Relaxed structures: Ru7Ir5

The amount of Co in Ru7Ir5 was varied, by putting it in place of one Ru atom (site 4 of 7) in cells of 36 and 12 atoms. In each cell the atoms and the lattice relaxed.

Ru7Ir5 (P3m1), relaxed in HISS:
{"group": "P3m1", "cell": {"a": 2.689, "c": 25.582}, "sites": [["Ir", "1b", "1/3", "2/3", 0.0388], ["Ir", "1b", "1/3", "2/3", 0.3731], ["Ir", "1c", "2/3", "1/3", 0.127], ["Ir", "1c", "2/3", "1/3", 0.4612], ["Ir", "1c", "2/3", "1/3", 0.7917], ["Ru", "1b", "1/3", "2/3", 0.21], ["Ru", "1b", "1/3", "2/3", 0.5447], ["Ru", "1b", "1/3", "2/3", 0.7061], ["Ru", "1b", "1/3", "2/3", 0.8757], ["Ru", "1c", "2/3", "1/3", 0.2904], ["Ru", "1c", "2/3", "1/3", 0.6256], ["Ru", "1c", "2/3", "1/3", 0.9558]]}

Co substituting for Ru (site 4 of 7) in Ru7Ir5 (P3m1), 4.76% Co, relaxed in r2SCAN:
{"group": "P31m", "cell": {"a": 4.698, "c": 25.832}, "sites": [["Co", "1a", 0, 0, 0.6256], ["Ir", "1a", 0, 0, 0.1265], ["Ir", "1a", 0, 0, 0.4618], ["Ir", "1a", 0, 0, 0.7904], ["Ir", "2b", "1/3", "2/3", 0.1266], ["Ir", "2b", "1/3", "2/3", 0.4621], ["Ir", "2b", "1/3", "2/3", 0.7902], ["Ir", "3c", 0, 0.6663, 0.3744], ["Ir", "3c", 0, 0.6666, 0.039], ["Ru", "1a", 0, 0, 0.2908], ["Ru", "1a", 0, 0, 0.9553], ["Ru", "2b", "1/3", "2/3", 0.2908], ["Ru", "2b", "1/3", "2/3", 0.6255], ["Ru", "2b", "1/3", "2/3", 0.9554], ["Ru", "3c", 0, 0.6665, 0.8748], ["Ru", "3c", 0, 0.6666, 0.2102], ["Ru", "3c", 0, 0.6726, 0.7055], ["Ru", "3c", 0, 0.6731, 0.5455]]}

Co substituting for Ru (site 4 of 7) in Ru7Ir5 (P3m1), 4.76% Co, relaxed in PBEsol:
{"group": "P31m", "cell": {"a": 4.679, "c": 25.741}, "sites": [["Co", "1a", 0, 0, 0.6256], ["Ir", "1a", 0, 0, 0.1265], ["Ir", "1a", 0, 0, 0.4617], ["Ir", "1a", 0, 0, 0.7904], ["Ir", "2b", "1/3", "2/3", 0.1265], ["Ir", "2b", "1/3", "2/3", 0.462], ["Ir", "2b", "1/3", "2/3", 0.7902], ["Ir", "3c", 0, 0.6663, 0.3745], ["Ir", "3c", 0, 0.6666, 0.0391], ["Ru", "1a", 0, 0, 0.2909], ["Ru", "1a", 0, 0, 0.9554], ["Ru", "2b", "1/3", "2/3", 0.2909], ["Ru", "2b", "1/3", "2/3", 0.6256], ["Ru", "2b", "1/3", "2/3", 0.9555], ["Ru", "3c", 0, 0.6664, 0.8747], ["Ru", "3c", 0, 0.6666, 0.2102], ["Ru", "3c", 0, 0.672, 0.7057], ["Ru", "3c", 0, 0.6724, 0.5454]]}

Co substituting for Ru (site 4 of 7) in Ru7Ir5 (P3m1), 14.3% Co, spin-polarized, relaxed in r2SCAN:
12
Lattice="2.7099 0 0 -1.3549 2.3468 0 0 0 25.7062" pbc="T T T"
Ir 0 1.565 0.991
Ir 1.355 0.782 3.252
Ru 0 1.565 5.414
Ru 1.355 0.782 7.5
Ir 0 1.565 9.662
Ir 1.355 0.782 11.927
Ru 0 1.565 14.067
Co 1.355 0.782 16.08
Ru 0 1.565 18.103
Ir 1.355 0.782 20.263
Ru 0 1.565 22.447
Ru 1.355 0.782 24.531

Co substituting for Ru (site 4 of 7) in Ru7Ir5 (P3m1), 14.3% Co, spin-polarized, relaxed in PBEsol:
12
Lattice="2.6976 0 0 -1.3488 2.3362 0 0 0 25.5641" pbc="T T T"
Ir 0 1.557 0.98
Ir 1.349 0.779 3.232
Ru 0 1.557 5.388
Ru 1.349 0.779 7.469
Ir 0 1.557 9.625
Ir 1.349 0.779 11.882
Ru 0 1.557 14.019
Co 1.349 0.779 15.993
Ru 0 1.557 17.971
Ir 1.349 0.779 20.129
Ru 0 1.557 22.308
Ru 1.349 0.779 24.388

Co substituting for Ru (site 4 of 7) in Ru7Ir5 (P3m1), 14.3% Co, spin-polarized, relaxed in HSE06:
12
Lattice="2.6996 0 0 -1.3498 2.338 0 0 0 25.7384" pbc="T T T"
Ir 0 1.559 1.01
Ir 1.35 0.779 3.269
Ru 0 1.559 5.406
Ru 1.35 0.779 7.474
Ir 0 1.559 9.598
Ir 1.35 0.779 11.863
Ru 0 1.559 13.978
Co 1.35 0.779 16.075
Ru 0 1.559 18.231
Ir 1.35 0.779 20.379
Ru 0 1.559 22.538
Ru 1.35 0.779 24.608
